Relaxed structures: WMoSe3Te

In WMoSe3Te, one Te atom in 4 was replaced by P or Sb. All runs used one cell of 24 atoms, in which the atoms and the lattice relaxed.

P substituting for Te in WMoSe3Te (P3m1), 1 in 4, relaxed in PBE+D3(BJ) (VASP):
{"group": "P3m1", "cell": {"a": 6.634, "c": 12.843}, "sites": [["Mo", "1a", 0, 0, 0.7573], ["Mo", "3d", 0.5057, 0.0113, 0.7566], ["P", "1c", "2/3", "1/3", 0.6374], ["Se", "1a", 0, 0, 0.1169], ["Se", "1a", 0, 0, 0.3765], ["Se", "1c", "2/3", "1/3", 0.8906], ["Se", "3d", 0.001, 0.5005, 0.1166], ["Se", "3d", 0.1664, 0.3328, 0.8838], ["Se", "3d", 0.5014, 0.0028, 0.3773], ["Te", "3d", 0.1676, 0.3352, 0.61], ["W", "1c", "2/3", "1/3", 0.2461], ["W", "3d", 0.167, 0.334, 0.2474]]}

Sb substituting for Te in WMoSe3Te (P3m1), 1 in 4, spin-polarized, relaxed in PBE+D3(BJ) (VASP):
{"group": "P3m1", "cell": {"a": 6.641, "c": 13.021}, "sites": [["Mo", "1a", 0, 0, 0.7621], ["Mo", "3d", 0.5033, 0.0067, 0.763], ["Sb", "1c", "2/3", "1/3", 0.6056], ["Se", "1a", 0, 0, 0.1166], ["Se", "1a", 0, 0, 0.3736], ["Se", "1c", "2/3", "1/3", 0.8905], ["Se", "3d", 0.0004, 0.5002, 0.3735], ["Se", "3d", 0.1671, 0.3343, 0.8876], ["Se", "3d", 0.5001, 0.0001, 0.1167], ["Te", "3d", 0.1667, 0.3335, 0.6164], ["W", "1c", "2/3", "1/3", 0.2452], ["W", "3d", 0.1666, 0.3333, 0.2449]]}
